Crystal record: BaCuZn3 (I4mm)

BaCuZn3 was built from BaPtZn3 (I4mm) by replacing Pt by Cu.

We optimised the atoms and lattice with plane-wave r2SCAN in our DFT code, keeping the symmetry. For comparison we relaxed it with the hybrid HSE06 (our DFT code).

Computing times, on virtual CPUs of a shared AMD EPYC server
Method | k-points | One run
r2SCAN (our DFT code) | 8×8×8 | 54 s on 1 CPU
r2SCAN-L (VASP) | 8×8×8 | not given
r2SCAN+SOC (our DFT code) | 8×8×8 | 1.9 min on 1 CPU
HSE06 (our DFT code) | 7×7×7 | 72 s on 4 CPUs
One run is the wall time to compute the 5-atom cell from scratch, at fixed geometry with those k-points, plus any analysis of its bands, orbitals and charges, which differs between methods.

The plasma energy is the unscreened one, from the bands' slopes on the Fermi surface, which was sampled on a fine grid of its own, and not on the k-mesh. It is not the plasmon's energy, which is shifted by transitions between bands. Among metals that have been measured, Drude fits to optical data mostly come within 10% of such values for simple and noble metals. They are up to about 40% lower for transition metals and their compounds, and lower still for strongly correlated ones. The mean over directions is a root mean square. The product ρλ of resistivity and mean free path follows from the Fermi surface alone, which was sampled on a fine grid of its own, and not on the k-mesh. It assumes one mean free path λ for all electrons, and gives neither ρ nor λ by itself. The smaller it is, the less resistivity a thin film's or wire's surfaces add. As a guide to real films it is rough: among metals that have been measured, fits to resistivity against thickness match it for some, and are larger for most, at times tenfold. The mean over directions is a harmonic one, and can be far from the value in any one direction: here the values in the basal plane and along c differ by a factor of up to 1.7. HSE06 tends to make a metal's bands too wide and its moments too large, so a GGA is often nearer to measurement.

data_BaCuZn3
_symmetry_space_group_name_H-M 'I4mm'
_symmetry_Int_Tables_number 107
_cell_length_a 4.379
_cell_length_b 4.379
_cell_length_c 10.952
_cell_angle_alpha 90
_cell_angle_beta 90
_cell_angle_gamma 90
loop_
_atom_site_label
_atom_site_fract_x
_atom_site_fract_y
_atom_site_fract_z
Zn1 0 0 0.3729
Zn2 0 0.5 0.2443
Ba1 0 0 0.9994
Cu1 0 0 0.6278

At 0 K, the machine-learned potential PET-OMAD-S finds it unstable, with imaginary vibration in a supercell of 40 atoms (down to 43i cm⁻¹).

Property | Method and value
Formation energy (eV/atom) | r2SCAN gives −0.121, HSE06 gives −0.110
Volume per atom (Å³) | r2SCAN gives 21.00, HSE06 gives 22.09
Drude plasma energy (mean over directions), in eV | r2SCAN gives 5.08
Resistivity times mean free path, ρλ (mean over directions), in 10⁻¹⁶ Ω m² | r2SCAN gives 12.6

It has no band gap in r2SCAN. It has none in HSE06 either.